Relaxed structures: Ta2Mo2CN3

In Ta2Mo2CN3, every Mo atom was replaced by V, Ru or W. Each began in the structure of Ta2Mo2CN3, and the atoms and the lattice relaxed within its symmetry.

Ta2Mo2CN3 (Pmm2), relaxed in PBEsol:
{"group": "Pmm2", "cell": {"a": 2.895, "b": 5.738, "c": 4.972}, "sites": [["C", "1a", 0, 0, 0.6609], ["Mo", "2h", 0.5, 0.2479, 0.5021], ["N", "1b", 0, 0.5, 0.3348], ["N", "1c", 0.5, 0, 0.1659], ["N", "1d", 0.5, 0.5, 0.8333], ["Ta", "2g", 0, 0.2491, 0.0005]]}

Ta2V2CN3 (Pmm2), relaxed in PBEsol:
{"group": "Pmm2", "cell": {"a": 2.855, "b": 5.549, "c": 4.922}, "sites": [["C", "1a", 0, 0, 0.6537], ["N", "1b", 0, 0.5, 0.3429], ["N", "1c", 0.5, 0, 0.1796], ["N", "1d", 0.5, 0.5, 0.8228], ["Ta", "2g", 0, 0.2491, 0.0007], ["V", "2h", 0.5, 0.2497, 0.4998]]}

Ta2Ru2CN3 (Pmm2), unstable to distortion according to a learned potential, relaxed in PBEsol:
{"group": "Pmm2", "cell": {"a": 2.887, "b": 5.681, "c": 4.939}, "sites": [["C", "1a", 0, 0, 0.6574], ["N", "1b", 0, 0.5, 0.3291], ["N", "1c", 0.5, 0, 0.1545], ["N", "1d", 0.5, 0.5, 0.8469], ["Ru", "2h", 0.5, 0.2451, 0.508], ["Ta", "2g", 0, 0.2489, 0.998]]}

Ta2W2CN3 (Pmm2), relaxed in r2SCAN:
{"group": "Pmm2", "cell": {"a": 2.901, "b": 5.806, "c": 4.994}, "sites": [["C", "1a", 0, 0, 0.6603], ["N", "1b", 0, 0.5, 0.3369], ["N", "1c", 0.5, 0, 0.1678], ["N", "1d", 0.5, 0.5, 0.83], ["Ta", "2g", 0, 0.2486, 0.9992], ["W", "2h", 0.5, 0.2465, 0.5033]]}

Ta2W2CN3 (Pmm2), relaxed in PBEsol:
{"group": "Pmm2", "cell": {"a": 2.885, "b": 5.781, "c": 4.976}, "sites": [["C", "1a", 0, 0, 0.6605], ["N", "1b", 0, 0.5, 0.3372], ["N", "1c", 0.5, 0, 0.169], ["N", "1d", 0.5, 0.5, 0.829], ["Ta", "2g", 0, 0.2489, 0.9999], ["W", "2h", 0.5, 0.2472, 0.5023]]}
